Nb2RuCuAl8 (Pmm2)

Nb2RuCuAl8 was derived from Mo2RuCuAl8 (Pmm2; itself made from Al2Cu by substitution) by replacing Mo by Nb.

How was it computed?
We optimised the atoms and lattice with plane-wave PBEsol in VASP, keeping the symmetry. We then ran r2SCAN+rVV10 (VASP) on the result. For comparison we relaxed it with the machine-learned potential PET-MAD-S 1.6.

Computing times, on virtual CPUs of a shared server
Method | k-points | One run
PBEsol (VASP) | 11×7×2 | 4.4 min on 2 CPUs
r2SCAN+rVV10 (VASP) | 11×7×2 | 16 min on 8 CPUs
PET-MAD-S 1.6 | n/a | under 1 s on 1 CPU
One run is the wall time to compute the 12-atom cell from scratch, at fixed geometry with those k-points, plus any analysis of its bands, orbitals and charges, which differs between methods.

The density of states is a broadened average over interpolated bands, and can be 20% or more from the value at the Fermi level itself.

What does the calculation predict?
Method | Formation energy (eV/atom) | Volume per atom (Å³) | Bulk modulus (GPa) | Density of states within 0.4 eV of E_F (states/eV per atom)
PBEsol | −0.044 | 18.38 | n/a | 0.57
PET-MAD-S 1.6 | −0.106 | 18.49 | 105 | n/a
r2SCAN+rVV10 | n/a | n/a | n/a | 0.51

It has no band gap in PBEsol.

What is known of its stability?
At 0 K, PET-MAD-S 1.6 finds it unstable, with imaginary vibration in a supercell of 48 atoms (down to 39i cm⁻¹).

Where are the atoms?
The crystal is orthorhombic (Pmm2). Its primitive cell in extended XYZ format, in Å:
12
Lattice="-2.8437 0 0 0 -4.3917 0 0 0 17.6576" pbc="T T T"
Al -1.422 -2.196 17.48
Al -1.422 0 1.92
Al -1.422 -2.196 4.239
Al -1.422 0 6.558
Al -1.422 -2.196 9.455
Al -1.422 0 11.26
Al -1.422 -2.196 13.234
Al -1.422 0 15.449
Cu 0 0 13.362
Nb 0 0 4.243
Nb 0 0 8.912
Ru 0 0 17.491